Magnetic moments of WFe22B6 (F-43m)

The starting structure is Materials Project mp-1224794.

VASP relaxed the atoms and the lattice in PBE, with PBE PAW potentials (B, Fe_pv, W_sv), a 520 eV cutoff, Gaussian smearing of 0.1 eV and 4×4×4 k-points along the computed cell's own vectors. The spins are collinear and spin–orbit coupling is left out, so no moment has an orbital part. An atom's moment is the part within a sphere round it, so the atoms' moments needn't add up to the cell's. In a test, such moments on V to Ni lay typically 0.2 to 0.4 μB from measured ordered moments.

Computing times, on virtual CPUs of a shared Intel Xeon server
Method | k-points | Work | Runs | Total CPU time
PBE (VASP) | 4×4×4 | 1 cell of 29 atoms, relaxed | 3 | 93 min
A total includes any relaxation, mostly from another method's geometry, and further runs for band edges, spin states, other properties or references, whose cells and meshes can differ.

The PBE formation energy is against the pure elements, each relaxed by the same method, and has no fitted corrections. In a test on known compounds, such values lay typically 0.05 eV per atom from measured enthalpies, and over 0.18 in one case of ten. It doesn't show whether the crystal is stable against other compounds.

Net spin moment of the 29-atom cell: PBE gives 42.08 μB
Formation energy: PBE gives −0.192 eV/atom
Volume: PBE gives 10.23 Å³ per atom

In PBE the state given has antiparallel spins that don't cancel, and no gap or one of under 0.1 eV. Its spins started with sizes of 3 μB on Fe. The crystal was relaxed from a start with parallel spins. No other order was tried, so the true one is left open. The relaxation kept the symmetry of the atoms and their starting spins. Any distortions of under 0.02 Å were then averaged out.

The crystal is cubic (F-43m). Its 29-atom cell in fractional coordinates:
a, b, c = 7.485, 7.485, 7.485 Å; α, β, γ = 60°, 60°, 60°
B 0.2755 0.7245 0.2755
B 0.2755 0.2755 0.7245
B 0.7245 0.2755 0.2755
B 0.7245 0.2755 0.7245
B 0.7245 0.7245 0.2755
B 0.2755 0.7245 0.7245
Fe 0 0 0
Fe 0.9997 0.3428 0.9997
Fe 0.9997 0.9997 0.3428
Fe 0.3428 0.9997 0.9997
Fe 0.6579 0.9997 0.3428
Fe 0.6579 0.3428 0.9997
Fe 0.6579 0.9997 0.9997
Fe 0.3428 0.9997 0.6579
Fe 0.9997 0.9997 0.6579
Fe 0.9997 0.3428 0.6579
Fe 0.9997 0.6579 0.9997
Fe 0.3428 0.6579 0.9997
Fe 0.9997 0.6579 0.3428
Fe 0.3805 0.3805 0.3805
Fe 0.8585 0.3805 0.3805
Fe 0.3805 0.3805 0.8585
Fe 0.3805 0.8585 0.3805
Fe 0.6168 0.6168 0.6168
Fe 0.1498 0.6168 0.6168
Fe 0.6168 0.6168 0.1498
Fe 0.6168 0.1498 0.6168
Fe 0.25 0.25 0.25
W 0.75 0.75 0.75

Spin moments in μB, in the same order of atoms:
PBE: −0.16 −0.16 −0.16 −0.16 −0.16 −0.16 2.56 2.13 2.13 2.13 2.13 2.13 2.13 2.13 2.13 2.13 2.13 2.13 2.13 1.90 1.90 1.90 1.90 1.51 1.51 1.51 1.51 2.62 −0.62